Relaxed structures: ScTiAg4

In ScTiAg4, a fraction x of the Ti atoms was replaced by Zr. Every composition used one cell of 12 atoms with 2 of these sites, and the atoms and the lattice relaxed.

Sc2ZrTiAg8 (I4/mmm), spin-polarized, relaxed in PBEsol:
{"group": "I4/mmm", "cell": {"a": 4.919, "c": 17.548}, "sites": [["Ag", "4e", 0, 0, 0.1637], ["Ag", "4e", 0, 0, 0.333], ["Ag", "8g", 0, 0.5, 0.0835], ["Sc", "4d", 0, 0.5, 0.25], ["Ti", "2a", 0, 0, 0], ["Zr", "2b", 0, 0, 0.5]]}

Sc2ZrTiAg8 (I4/mmm), spin-polarized, relaxed in HSE06:
{"group": "I4/mmm", "cell": {"a": 4.981, "c": 17.874}, "sites": [["Ag", "4e", 0, 0, 0.1642], ["Ag", "4e", 0, 0, 0.3331], ["Ag", "8g", 0, 0.5, 0.0837], ["Sc", "4d", 0, 0.5, 0.25], ["Ti", "2a", 0, 0, 0], ["Zr", "2b", 0, 0, 0.5]]}

ScZrAg4 (P4/mmm), relaxed in r2SCAN:
{"group": "P4/mmm", "cell": {"a": 3.539, "c": 8.951}, "sites": [["Ag", "2g", 0, 0, 0.3274], ["Ag", "2h", 0.5, 0.5, 0.1664], ["Sc", "1a", 0, 0, 0], ["Zr", "1d", 0.5, 0.5, 0.5]]}

ScZrAg4 (P4/mmm), relaxed in PBEsol:
{"group": "P4/mmm", "cell": {"a": 3.509, "c": 8.842}, "sites": [["Ag", "2g", 0, 0, 0.3279], ["Ag", "2h", 0.5, 0.5, 0.1665], ["Sc", "1a", 0, 0, 0], ["Zr", "1d", 0.5, 0.5, 0.5]]}

ScZrAg4 (P4/mmm), relaxed in HSE06:
{"group": "P4/mmm", "cell": {"a": 3.55, "c": 8.98}, "sites": [["Ag", "2g", 0, 0, 0.3284], ["Ag", "2h", 0.5, 0.5, 0.1667], ["Sc", "1a", 0, 0, 0], ["Zr", "1d", 0.5, 0.5, 0.5]]}
